Monoclinic Sr2InSbN4 from first principles

This crystal was built from Sr2InNbN4 (C2/m; itself made from SrHfN2 by substitution) by replacing Nb by Sb.

VASP relaxed the cell in PBE, with PBE PAW potentials (N, Sr_sv, In_d, Sb), a 520 eV cutoff, Gaussian smearing of 0.02 eV. A copy was also relaxed with the machine-learned potential PET-MAD-S 1.6+D3(BJ).

Computing times, on virtual CPUs of a shared server
Method | k-points | One run
PBE (VASP) | 8×8×4 | 4.8 min on 2 CPUs
PET-MAD-S 1.6+D3(BJ) | n/a | under 1 s on 1 CPU
One run is the wall time to compute the 8-atom cell from scratch, at fixed geometry with those k-points, plus any analysis of its bands, orbitals and charges, which differs between methods.

The crystal is monoclinic (C2/m). Its primitive cell in JSON:
{"lattice_angstrom": [[5.8903, -1.729, -0.0945], [5.8903, 1.729, -0.0945], [-1.0162, 0.0, 5.8765]], "species": ["N", "N", "N", "N", "Sr", "Sr", "Sb", "In"], "fractional": [[0.1034, 0.1034, 0.8838], [0.8966, 0.8966, 0.1162], [0.6037, 0.6037, 0.3454], [0.3963, 0.3963, 0.6546], [0.7431, 0.7431, 0.7431], [0.2569, 0.2569, 0.2569], [0.5, 0.5, 0.0], [0.0, 0.0, 0.5]]}

Property | Method and value
Band gap (eV) | PBE gives 0.44
Formation energy (eV/atom) | PBE gives −0.156, PET-MAD-S 1.6+D3(BJ) gives −0.436
Volume per atom (Å³) | PBE gives 14.92, PET-MAD-S 1.6+D3(BJ) gives 14.26
Bulk modulus (GPa) | PET-MAD-S 1.6+D3(BJ) gives 138
Harmonic-mean electron mass (m_e) | PBE gives 0.123
Harmonic-mean hole mass (m_e) | PBE gives 0.75

In PBE the gap is indirect; the valence edge is mainly N p.

At 0 K, PET-MAD-S 1.6+D3(BJ) finds no imaginary vibration in a supercell of 64 atoms.